Relaxed structures: Hf2ZrC2

In Hf2ZrC2, one Zr atom in 7 was replaced by Sc or Nb. All runs used one cell of 35 atoms, in which the atoms and the lattice relaxed.

Hf2ZrC2 (R-3m), relaxed in r2SCAN:
{"group": "R-3m", "cell": {"a": 3.308, "c": 24.049}, "sites": [["C", "6c", 0, 0, 0.3926], ["Hf", "6c", 0, 0, 0.2255], ["Zr", "3a", 0, 0, 0]]}

Hf2ZrC2 (R-3m), relaxed in HSE06:
{"group": "R-3m", "cell": {"a": 3.304, "c": 24.082}, "sites": [["C", "6c", 0, 0, 0.392], ["Hf", "6c", 0, 0, 0.2262], ["Zr", "3a", 0, 0, 0]]}

Hf2ZrC2 (R-3m), relaxed in HISS:
{"group": "R-3m", "cell": {"a": 3.301, "c": 24.082}, "sites": [["C", "6c", 0, 0, 0.392], ["Hf", "6c", 0, 0, 0.2263], ["Zr", "3a", 0, 0, 0]]}

Sc substituting for Zr in Hf2ZrC2 (R-3m), 1 in 7, relaxed in r2SCAN:
{"group": "R-3", "cell": {"a": 8.75, "c": 24.076}, "sites": [["C", "6c", 0, 0, 0.3926], ["C", "18f", 0.0473, 0.238, 0.2741], ["C", "18f", 0.0478, 0.2392, 0.0595], ["Hf", "6c", 0, 0, 0.2257], ["Hf", "18f", 0.0475, 0.2367, 0.8927], ["Hf", "18f", 0.0479, 0.2382, 0.441], ["Sc", "3a", 0, 0, 0], ["Zr", "18f", 0.0481, 0.239, 0.6666]]}

Sc substituting for Zr in Hf2ZrC2 (R-3m), 1 in 7, relaxed in PBEsol:
{"group": "R-3", "cell": {"a": 8.68, "c": 23.845}, "sites": [["C", "6c", 0, 0, 0.3925], ["C", "18f", 0.0473, 0.238, 0.2742], ["C", "18f", 0.0478, 0.239, 0.0594], ["Hf", "6c", 0, 0, 0.2255], ["Hf", "18f", 0.0474, 0.2367, 0.8925], ["Hf", "18f", 0.048, 0.2382, 0.4412], ["Sc", "3a", 0, 0, 0], ["Zr", "18f", 0.0481, 0.239, 0.6667]]}

Sc substituting for Zr in Hf2ZrC2 (R-3m), 1 in 7, relaxed in HSE06:
{"group": "R-3", "cell": {"a": 8.741, "c": 24.115}, "sites": [["C", "6c", 0, 0, 0.392], ["C", "18f", 0.0473, 0.8093, 0.2747], ["C", "18f", 0.0479, 0.8085, 0.059], ["Hf", "6c", 0, 0, 0.2263], ["Hf", "18f", 0.0475, 0.8108, 0.8934], ["Hf", "18f", 0.0479, 0.8097, 0.4403], ["Sc", "3a", 0, 0, 0], ["Zr", "18f", 0.048, 0.8091, 0.6667]]}

Nb substituting for Zr in Hf2ZrC2 (R-3m), 1 in 7, relaxed in r2SCAN:
{"group": "R-3", "cell": {"a": 8.728, "c": 23.937}, "sites": [["C", "6c", 0, 0, 0.3926], ["C", "18f", 0.0469, 0.2343, 0.0579], ["C", "18f", 0.0477, 0.2384, 0.274], ["Hf", "6c", 0, 0, 0.2251], ["Hf", "18f", 0.0459, 0.2382, 0.4412], ["Hf", "18f", 0.0475, 0.2376, 0.8923], ["Nb", "3a", 0, 0, 0], ["Zr", "18f", 0.048, 0.2384, 0.6667]]}

Nb substituting for Zr in Hf2ZrC2 (R-3m), 1 in 7, relaxed in PBEsol:
{"group": "R-3", "cell": {"a": 8.66, "c": 23.71}, "sites": [["C", "6c", 0, 0, 0.3925], ["C", "18f", 0.0469, 0.8127, 0.0578], ["C", "18f", 0.0478, 0.8095, 0.274], ["Hf", "6c", 0, 0, 0.2248], ["Hf", "18f", 0.0457, 0.8074, 0.4413], ["Hf", "18f", 0.0475, 0.8098, 0.8921], ["Nb", "3a", 0, 0, 0], ["Zr", "18f", 0.048, 0.8096, 0.6667]]}

Nb substituting for Zr in Hf2ZrC2 (R-3m), 1 in 7, relaxed in HSE06:
{"group": "R-3", "cell": {"a": 8.717, "c": 23.965}, "sites": [["C", "6c", 0, 0, 0.3921], ["C", "18f", 0.0469, 0.8127, 0.0574], ["C", "18f", 0.0477, 0.8094, 0.2745], ["Hf", "6c", 0, 0, 0.2257], ["Hf", "18f", 0.0458, 0.8075, 0.4405], ["Hf", "18f", 0.0474, 0.8098, 0.893], ["Nb", "3a", 0, 0, 0], ["Zr", "18f", 0.0481, 0.8097, 0.6667]]}

Nb substituting for Zr in Hf2ZrC2 (R-3m), 1 in 7, relaxed in HISS:
{"group": "R-3", "cell": {"a": 8.706, "c": 23.96}, "sites": [["C", "6c", 0, 0, 0.392], ["C", "18f", 0.0469, 0.8127, 0.0573], ["C", "18f", 0.0477, 0.8093, 0.2746], ["Hf", "6c", 0, 0, 0.2259], ["Hf", "18f", 0.0458, 0.8076, 0.4403], ["Hf", "18f", 0.0474, 0.8099, 0.8931], ["Nb", "3a", 0, 0, 0], ["Zr", "18f", 0.0481, 0.8097, 0.6667]]}
